Crystal record: RuPtCuAl3 (I4/mmm)

This crystal was modelled from Ru2CoAl3 (P4/mmm) by replacing Co by Cu, then replacing 50% of the Ru by Pt in an ordered pattern.

Our DFT code relaxed the cell in r2SCAN, with our DFT code's soft PAW datasets, plane waves to 500 eV, Gaussian smearing of 0.1 eV. A copy was also relaxed with the hybrid HSE06 (our DFT code), PBEsol (our DFT code) and the machine-learned potential PET-MAD-S 1.6.

Computing times, on virtual CPUs of a shared AMD EPYC server
Method | k-points | One run
r2SCAN (our DFT code) | 7×7×7 | 63 s on 1 CPU
r2SCAN (GPAW) | 7×7×7 | not given
PBEsol (our DFT code) | 7×7×7 | 37 s on 1 CPU
LAK (VASP) | 7×7×7 | not given
TM (VASP) | 7×7×7 | not given
HSE06 (our DFT code) | 7×7×7 | 60 s on 8 CPUs
HISS (our DFT code) | 7×7×7 | 53 s on 8 CPUs
PET-MAD-S 1.6 | n/a | under 1 s on 1 CPU
One run is the wall time to compute the 12-atom cell from scratch, at fixed geometry with those k-points, plus any analysis of its bands, orbitals and charges, which differs between methods.

HSE06 tends to make a metal's bands too wide and its moments too large, so a GGA is often nearer to measurement. The density of states is a broadened average over interpolated bands, and can be 20% or more from the value at the Fermi level itself.

Property | r2SCAN | HSE06 | PBEsol | PET-MAD-S 1.6
Formation energy (eV/atom) | −0.739 | −0.825 | −0.680 | −0.722
Volume per atom (Å³) | 13.37 | 13.38 | 13.31 | 13.44
Bulk modulus (GPa) | n/a | 181 | 183 | 164
Density of states within 0.4 eV of E_F (states/eV per atom) | 0.23 | 0.18 | 0.25 | n/a
Shear modulus (GPa) | n/a | 102 | 96 | 88
Debye temperature from elasticity (K) | n/a | 467 | 452 | 434

It has no band gap in r2SCAN. It has none in HSE06 or HISS either.

At 0 K, r2SCAN finds no imaginary vibration at the zone centre.

Tetragonal, I4/mmm (No. 139), with a = 4.203 Å, c = 18.163 Å
Al 4d (0, 1/2, 1/4), 8g (0, 1/2, 0.0812)
Cu 2a (0, 0, 0), 2b (0, 0, 1/2)
Pt 4e (0, 0, 0.1674)
Ru 4e (0, 0, 0.3371)